Relaxed structures: Si2S3Se

The amount of O in Si2S3Se was varied, by putting it in place of one S atom (site 1 of 3) in cells of 48, 30 and 12 atoms. In each cell the atoms and the lattice relaxed.

Si2S3Se (Cm), relaxed in HSE06+D3 (VASP):
{"group": "Cm", "cell": {"a": 11.75, "b": 5.606, "c": 5.618, "beta": 118.45}, "sites": [["S", "2a", 0.11, 0.5, 0.3072], ["S", "2a", 0.1118, 0, 0.9104], ["S", "2a", 0.3936, 0.5, 0.1043], ["Se", "2a", 0.3783, 0, 0.6581], ["Si", "4b", 0.0001, 0.2471, 0]]}

Si2S3Se (Cm), relaxed in rVV10 (our DFT code):
{"group": "Cm", "cell": {"a": 11.136, "b": 5.671, "c": 5.563, "beta": 119.73}, "sites": [["S", "2a", 0.1142, 0, 0.8941], ["S", "2a", 0.3805, 0.5, 0.0909], ["S", "2a", 0.382, 0, 0.6757], ["Se", "2a", 0.1297, 0.5, 0.361], ["Si", "4b", 0.4998, 0.2529, 0.9993]]}

Si2S3Se (Cm), relaxed in r2SCAN+D3(BJ) (our DFT code):
{"group": "Cm", "cell": {"a": 11.211, "b": 5.59, "c": 5.58, "beta": 119.65}, "sites": [["S", "2a", 0.1127, 0, 0.897], ["S", "2a", 0.3824, 0.5, 0.0894], ["S", "2a", 0.384, 0, 0.681], ["Se", "2a", 0.1273, 0.5, 0.3535], ["Si", "4b", 0.4999, 0.2528, 0.9996]]}

Si2S3Se (Cm), relaxed in PBEsol+D3(BJ) (Quantum ESPRESSO) (doubtful: it relaxed to a cell whose proportions differ from the given one's by over 8%):
{"group": "Cm", "cell": {"a": 10.45, "b": 5.553, "c": 5.532, "beta": 121.54}, "sites": [["S", "2a", 0.1217, 0, 0.8982], ["S", "2a", 0.3742, 0.5, 0.0905], ["S", "2a", 0.376, 0, 0.663], ["Se", "2a", 0.1345, 0.5, 0.3708], ["Si", "4b", 0.4998, 0.2526, 0.9988]]}

Si2S3Se (Cm), relaxed in r2SCAN+D4 (our DFT code):
{"group": "Cm", "cell": {"a": 11.287, "b": 5.596, "c": 5.614, "beta": 119.67}, "sites": [["S", "2a", 0.1154, 0.5, 0.3168], ["S", "2a", 0.117, 0, 0.9116], ["S", "2a", 0.3881, 0.5, 0.1023], ["Se", "2a", 0.3733, 0, 0.6487], ["Si", "4b", 0.0001, 0.2472, 0.0003]]}

O substituting for S (site 1 of 3) in Si2S3Se (Cm), 4.17% O, relaxed in HSE06+D3 (VASP):
48
Lattice="8.8642 5.5689 5.1135 -8.8642 5.5689 -5.1135 -5.628 5.5689 9.788" pbc="T T T"
S -6.187 5.569 -1.65
S -4.287 8.37 -0.535
Si -5.829 6.976 -0.097
Si -5.857 9.729 -0.079
Si -0.039 1.377 0.01
Si -0.043 4.192 -0.02
Si -0.043 6.946 -0.02
Si -0.039 9.761 0.01
S -7.419 8.336 0.284
S -1.604 5.569 0.409
Se -5.403 5.569 1.622
Se 0.45 2.802 1.696
Se 0.45 8.335 1.696
S -9.107 11.138 3.251
S -3.275 8.423 3.385
S 2.596 5.569 3.497
S -12.984 11.138 4.204
S -7.125 8.326 4.266
S -1.064 11.138 4.386
S -1.352 5.569 4.462
S 4.577 8.336 4.578
Si -8.636 9.73 4.774
Si -2.888 4.158 4.919
Si -2.888 6.98 4.919
Si -2.703 9.849 4.855
Si -2.703 12.426 4.855
Si 3.007 6.978 5.035
Si 3.035 9.73 5.016
O -3.734 11.138 5.085
S -10.216 8.381 5.229
S -4.441 5.569 5.312
S 1.446 8.37 5.397
S 7.264 5.569 5.549
Se -8.072 11.138 6.451
Se -2.434 8.439 6.604
Se -2.434 13.836 6.604
Se 3.436 5.569 6.754
S -6.112 8.337 8.252
S -6.112 13.939 8.252
S -0.29 11.138 8.381
S 5.59 8.284 8.498
S -4.139 11.138 9.241
S 1.739 8.381 9.38
Si 0.228 6.977 9.887
Si 0.181 9.729 9.903
Si 0.181 12.547 9.903
S -1.351 8.325 10.342
Se 0.66 11.138 11.606

O substituting for S (site 1 of 3) in Si2S3Se (Cm), 4.17% O, relaxed in rVV10 (our DFT code):
48
Lattice="8.4363 5.6333 4.861 -8.4363 5.6333 -4.861 -5.4933 5.6333 9.5423" pbc="T T T"
S -5.888 5.633 -1.626
S -4.017 8.482 -0.484
Si -0.04 1.393 0.014
Si -5.57 4.21 -0.034
Si -5.57 7.057 -0.034
Si -5.62 9.841 0.003
Si -0.04 9.874 0.014
S -1.628 5.633 0.425
S -7.194 8.418 0.375
Se 0.436 2.843 1.735
Se -5.171 5.633 1.731
Se 0.436 8.424 1.735
Se -5.197 11.267 1.766
S -8.797 11.267 3.149
S -3.205 8.513 3.228
S 2.393 5.633 3.301
S -6.791 8.397 4.166
S -12.397 11.267 4.205
S -0.968 11.267 4.238
S -1.261 5.633 4.315
S 4.419 8.418 4.377
Si -8.299 9.842 4.694
Si -2.635 9.963 4.721
Si -2.635 12.57 4.721
Si -2.818 4.206 4.801
Si -2.818 7.06 4.801
Si 2.816 7.059 4.864
O -3.685 11.267 4.945
S -4.389 5.633 5.235
S -9.915 8.504 5.2
S 1.242 8.482 5.236
S 6.812 5.633 5.324
Se -7.683 11.267 6.391
Se -2.376 8.549 6.519
Se -2.376 13.984 6.519
S -5.975 8.425 7.972
S -0.429 11.267 8.042
S -5.975 14.109 7.972
S 5.232 8.387 8.089
S 1.645 8.503 9.027
S -3.988 11.267 8.955
Si -5.54 9.873 9.511
Si -5.54 12.66 9.511
Si 0.138 7.058 9.555
Si 0.049 9.841 9.591
Si 0.049 12.693 9.591
S -1.479 8.396 10.061
Se 0.505 11.267 11.34

O substituting for S (site 1 of 3) in Si2S3Se (Cm), 4.17% O, relaxed in r2SCAN+D3(BJ) (our DFT code):
48
Lattice="8.4958 5.5531 4.891 -8.4958 5.5531 -4.891 -5.5216 5.5531 9.583" pbc="T T T"
S -5.941 5.553 -1.608
S -4.069 8.355 -0.477
Si -0.043 1.373 0.015
Si -0.048 4.179 -0.024
Si -0.048 6.927 -0.024
Si -5.613 6.956 -0.035
Si -5.653 9.701 -0.005
Si -0.043 9.733 0.015
S -1.615 5.553 0.423
S -7.216 8.305 0.366
Se 0.433 2.799 1.709
Se -5.209 5.553 1.699
Se 0.433 8.308 1.709
S -8.849 11.106 3.187
S 2.43 5.553 3.337
S -3.208 8.392 3.262
S -6.856 8.288 4.199
S -12.504 11.106 4.222
S -1.282 5.553 4.347
S -0.996 11.106 4.269
S 4.426 8.304 4.414
Si -8.361 9.702 4.718
Si -2.645 9.821 4.74
Si -2.645 12.391 4.74
Si -2.826 4.146 4.816
Si -2.826 6.96 4.816
Si 2.843 6.958 4.886
Si 2.883 9.703 4.856
O -3.682 11.106 4.965
S -4.382 5.553 5.239
S -9.954 8.371 5.208
S 6.884 5.553 5.349
S 1.28 8.355 5.257
Se -7.767 11.106 6.393
Se -2.391 8.425 6.507
Se -2.391 13.788 6.507
Se 3.258 5.553 6.619
S -6.004 8.308 8.034
S -6.004 13.905 8.034
S -0.408 11.106 8.104
S 5.288 8.267 8.153
S -4.031 11.106 9.019
S 1.639 8.371 9.09
Si 0.135 6.957 9.609
Si 0.066 9.701 9.637
Si 0.066 12.511 9.637
S -1.458 8.288 10.099
Se 0.527 11.106 11.354

O substituting for S (site 1 of 3) in Si2S3Se (Cm), 4.17% O, relaxed in r2SCAN+D4 (our DFT code):
48
Lattice="8.5449 5.5588 4.9164 -8.5449 5.5588 -4.9164 -5.5622 5.5588 9.6481" pbc="T T T"
S -5.976 5.559 -1.601
S -4.102 8.362 -0.468
Si -0.046 1.374 0.013
Si -0.052 4.184 -0.025
Si -0.052 6.934 -0.025
Si -5.648 6.963 -0.03
Si -5.685 9.711 -0.001
Si -0.046 9.743 0.013
S -1.619 5.559 0.418
S -7.25 8.315 0.364
Se 0.431 2.801 1.707
Se -5.246 5.559 1.705
Se 0.431 8.316 1.707
S -8.908 11.118 3.224
S -3.227 8.402 3.298
S 2.452 5.559 3.365
S -6.915 8.298 4.23
S -12.597 11.118 4.26
S -1.01 11.118 4.302
S -1.3 5.559 4.38
S 4.443 8.314 4.448
Si -8.419 9.712 4.754
Si -2.66 9.832 4.776
Si -2.66 12.404 4.776
Si -2.844 4.15 4.851
Si -2.844 6.967 4.851
Si 2.86 6.965 4.915
Si 2.897 9.713 4.887
O -3.695 11.118 5.002
S -10.01 8.379 5.246
S -4.4 5.559 5.27
S 1.294 8.362 5.28
S 6.93 5.559 5.371
Se -7.825 11.118 6.429
Se -2.405 8.432 6.542
Se -2.405 13.803 6.542
Se 3.272 5.559 6.649
S -6.048 8.317 8.097
S -6.048 13.919 8.097
S 5.318 8.274 8.214
S -0.42 11.118 8.166
S 1.629 8.379 9.146
S -4.075 11.118 9.084
Si 0.126 6.964 9.67
Si 0.059 9.711 9.698
Si 0.059 12.524 9.698
S -1.465 8.298 10.162
Se 0.527 11.118 11.413

O substituting for S (site 1 of 3) in Si2S3Se (Cm), 6.67% O, relaxed in HSE06+D3 (VASP):
30
Lattice="-8.9959 0.0151 -5.1545 -8.7205 -2.7662 4.7237 -5.9187 8.3384 -0.1489" pbc="T T T"
Se -14.475 5.538 -3.571
Se -8.571 2.787 -3.447
S -18.186 5.634 -1.949
S -12.311 2.894 -1.818
S -6.386 -0.09 -1.667
S -22.139 5.571 -1.075
S -16.212 2.819 -0.894
S -10.069 5.571 -0.828
S -10.318 0.123 -0.748
S -4.414 2.687 -0.564
Si -17.768 -1.391 -0.429
Si -17.766 1.445 -0.42
Si -17.745 4.215 -0.423
Si -11.837 -1.286 -0.272
Si -11.883 1.484 -0.274
Si -11.71 4.295 -0.349
Si -11.711 6.844 -0.346
Si -5.979 1.316 -0.114
Si -5.947 4.088 -0.108
O -12.75 5.569 -0.113
Si -5.947 6.926 -0.136
S -19.32 2.841 -0.021
S -13.421 0.079 0.14
S -7.528 2.714 0.286
S -1.601 -0.037 0.414
Se -17.237 5.635 1.267
Se -11.418 2.924 1.416
Se -5.519 -0.127 1.574
S -15.064 2.725 3.067
S -9.216 0.017 3.206

O substituting for S (site 1 of 3) in Si2S3Se (Cm), 6.67% O, relaxed in rVV10 (our DFT code):
30
Lattice="-8.4682 -0.0043 -4.8617 -8.3523 -2.8236 4.6951 -5.5959 8.4176 -0.067" pbc="T T T"
Se -8.06 2.797 -3.111
Se -13.634 5.571 -3.141
S -11.717 2.885 -1.682
S -17.257 5.654 -1.725
S -6.077 -0.095 -1.626
S -20.905 5.582 -0.769
S -15.276 2.782 -0.664
S -9.444 5.597 -0.677
S -9.685 0.108 -0.604
S -4.08 2.687 -0.486
Si -16.882 -1.451 -0.167
Si -16.87 1.418 -0.154
Si -16.81 4.217 -0.173
Si -11.118 4.312 -0.193
Si -11.109 6.89 -0.193
Si -11.211 -1.33 -0.102
Si -11.281 1.471 -0.099
Si -5.682 1.315 -0.026
Si -5.623 4.117 -0.008
O -12.174 5.605 0.03
Si -5.615 6.989 -0.05
S -18.424 2.851 0.272
S -12.824 0.039 0.357
S -7.239 2.74 0.406
S -1.621 -0.045 0.451
Se -16.262 5.649 1.546
Se -10.833 2.944 1.622
Se -5.263 -0.161 1.697
S -14.34 2.708 3.097
S -8.865 -0.003 3.15

O substituting for S (site 1 of 3) in Si2S3Se (Cm), 6.67% O, relaxed in r2SCAN+D3(BJ) (our DFT code):
30
Lattice="-8.5142 -0.0045 -4.8877 -8.4038 -2.7852 4.7309 -5.6271 8.2965 -0.0655" pbc="T T T"
Se -8.11 2.758 -3.164
Se -13.727 5.491 -3.194
S -11.765 2.84 -1.662
S -17.353 5.569 -1.696
S -6.095 -0.093 -1.608
S -21.051 5.498 -0.736
S -9.518 5.515 -0.662
S -9.763 0.096 -0.584
S -15.392 2.742 -0.647
S -4.125 2.656 -0.474
Si -16.98 -1.431 -0.153
Si -16.913 4.153 -0.16
Si -11.176 4.248 -0.188
Si -11.167 6.79 -0.188
Si -11.281 -1.316 -0.091
Si -16.966 1.394 -0.143
Si -11.34 1.447 -0.093
Si -5.708 1.297 -0.025
Si -5.66 4.061 -0.008
O -12.218 5.523 0.034
Si -5.655 6.89 -0.045
S -18.508 2.804 0.28
S -12.873 0.039 0.356
S -1.61 -0.04 0.445
S -7.254 2.698 0.398
Se -16.374 5.564 1.532
Se -10.9 2.897 1.599
Se -5.293 -0.155 1.67
S -8.91 -0.006 3.205
S -14.428 2.671 3.151

O substituting for S (site 1 of 3) in Si2S3Se (Cm), 6.67% O, relaxed in r2SCAN+D4 (our DFT code):
30
Lattice="-8.5656 -0.0055 -4.9131 -8.461 -2.7907 4.7664 -5.6612 8.303 -0.064" pbc="T T T"
Se -8.159 2.761 -3.189
Se -13.813 5.492 -3.217
S -11.834 2.841 -1.656
S -17.463 5.571 -1.686
S -6.133 -0.096 -1.603
S -21.192 5.496 -0.719
S -9.584 5.517 -0.661
S -9.838 0.091 -0.576
S -15.502 2.743 -0.635
S -4.16 2.657 -0.472
Si -11.241 4.25 -0.184
Si -11.232 6.794 -0.184
Si -17.087 -1.437 -0.141
Si -11.359 -1.318 -0.083
Si -17.074 1.391 -0.133
Si -11.412 1.447 -0.088
Si -17.026 4.153 -0.15
Si -5.742 1.296 -0.023
Si -5.695 4.063 -0.007
O -12.283 5.526 0.039
Si -5.689 6.895 -0.042
S -18.618 2.8 0.286
S -12.949 0.042 0.358
S -1.61 -0.039 0.443
S -7.289 2.698 0.399
Se -16.493 5.566 1.544
Se -10.967 2.898 1.603
Se -5.323 -0.157 1.672
S -8.963 -0.01 3.241
S -14.522 2.669 3.19

O substituting for S (site 1 of 3) in Si2S3Se (Cm), 16.7% O, relaxed in HSE06+D3 (VASP):
12
Lattice="-5.9098 -2.6919 -0.1613 -3.1281 2.737 -4.9568 2.8686 -5.5077 -4.841" pbc="T T T"
S -3.576 -5.377 -6.496
S -3.657 -0.083 -6.465
S -1.363 -2.715 -5.459
Si -3.183 -6.816 -4.973
Si -2.997 -4.004 -4.992
Si -3.018 -1.457 -4.984
Si -3.249 1.351 -4.941
O -4.043 -2.74 -4.735
S 1.172 -5.523 -4.42
Se -2.718 -5.411 -3.252
Se -2.718 -0.058 -3.245
S -4.506 -2.679 -0.639

O substituting for S (site 1 of 3) in Si2S3Se (Cm), 16.7% O, relaxed in rVV10 (our DFT code):
12
Lattice="-5.688 -2.7225 -0.1523 -3.0091 2.767 -4.7359 2.766 -5.5749 -4.6337" pbc="T T T"
S -3.455 -5.437 -6.304
S -3.581 -0.093 -6.265
S -1.221 -2.751 -5.247
Si -3.065 -6.898 -4.759
Si -2.88 -4.052 -4.766
Si -2.901 -1.476 -4.767
Si -3.13 1.366 -4.731
O -3.943 -2.773 -4.508
S 1.048 -5.592 -4.184
Se -2.595 -5.48 -2.992
Se -2.552 -0.055 -3.005
S -4.272 -2.707 -0.68

O substituting for S (site 1 of 3) in Si2S3Se (Cm), 16.7% O, relaxed in r2SCAN+D3(BJ) (our DFT code):
12
Lattice="-5.733 -2.7017 -0.1464 -3.0182 2.7272 -4.7699 2.7669 -5.4773 -4.6521" pbc="T T T"
S -3.491 -5.361 -6.305
S -3.583 -0.091 -6.278
S -1.265 -2.72 -5.266
Si -3.107 -6.799 -4.773
Si -2.911 -3.996 -4.787
Si -2.921 -1.456 -4.791
Si -3.142 1.346 -4.758
O -3.955 -2.729 -4.528
S 1.065 -5.49 -4.206
Se -2.58 -0.053 -3.058
Se -2.637 -5.4 -3.04
S -4.33 -2.69 -0.659

O substituting for S (site 1 of 3) in Si2S3Se (Cm), 16.7% O, relaxed in PBEsol+D3(BJ) (Quantum ESPRESSO):
12
Lattice="-5.4496 -2.6656 -0.1316 -2.8709 2.7108 -4.5521 2.6644 -5.4647 -4.4712" pbc="T T T"
Se -5.353 -2.664 -7.374
S -3.293 -5.331 -6.125
S -3.438 -0.088 -6.08
S -1.107 -2.702 -5.055
Si -2.926 -6.76 -4.577
Si -2.755 -3.977 -4.578
Si -2.769 -1.441 -4.581
Si -2.981 1.338 -4.55
O -3.818 -2.715 -4.312
S 0.964 -5.487 -4.004
Se -2.394 -0.047 -2.845
S -4.036 -2.645 -0.665

O substituting for S (site 1 of 3) in Si2S3Se (Cm), 16.7% O, relaxed in r2SCAN+D4 (our DFT code):
12
Lattice="-5.7589 -2.6998 -0.1355 -3.0234 2.7285 -4.7988 2.7954 -5.4859 -4.6985" pbc="T T T"
S -3.49 -5.366 -6.339
S -3.582 -0.09 -6.309
S -1.265 -2.721 -5.302
Si -3.105 -6.804 -4.806
Si -2.911 -3.999 -4.823
Si -2.923 -1.458 -4.824
Si -3.147 1.346 -4.786
O -3.955 -2.733 -4.564
S 1.093 -5.5 -4.253
Se -2.638 -5.403 -3.074
Se -2.591 -0.057 -3.086
S -4.355 -2.687 -0.642
